Relaxed structures: Ti2SiGe

Biaxial strain was applied to Ti2SiGe in the (001) plane. Positive strain is tensile. Indices refer to the conventional cell of the ordered crystal (Pmmm). The atoms and the rest of the lattice relaxed, so that the only stress is the imposed one.

Ti2SiGe (Pmmm), -0.5% biaxial strain in the (001) plane, relaxed in PBE (Quantum ESPRESSO):
{"group": "Pmmm", "cell": {"a": 3.644, "b": 3.764, "c": 4.494}, "sites": [["Ge", "1g", 0, 0.5, 0.5], ["Si", "1f", 0.5, 0.5, 0], ["Ti", "1a", 0, 0, 0], ["Ti", "1d", 0.5, 0, 0.5]]}

Ti2SiGe (Pmmm), +0.5% biaxial strain in the (001) plane, relaxed in PBE (Quantum ESPRESSO):
{"group": "Pmmm", "cell": {"a": 3.68, "b": 3.802, "c": 4.429}, "sites": [["Ge", "1g", 0, 0.5, 0.5], ["Si", "1f", 0.5, 0.5, 0], ["Ti", "1a", 0, 0, 0], ["Ti", "1d", 0.5, 0, 0.5]]}

Ti2SiGe (Pmmm), +1% biaxial strain in the (001) plane, other dimensions held, relaxed in PBE (Quantum ESPRESSO):
{"group": "Pmmm", "cell": {"a": 3.699, "b": 3.821, "c": 4.464}, "sites": [["Ge", "1g", 0, 0.5, 0.5], ["Si", "1f", 0.5, 0.5, 0], ["Ti", "1a", 0, 0, 0], ["Ti", "1d", 0.5, 0, 0.5]]}
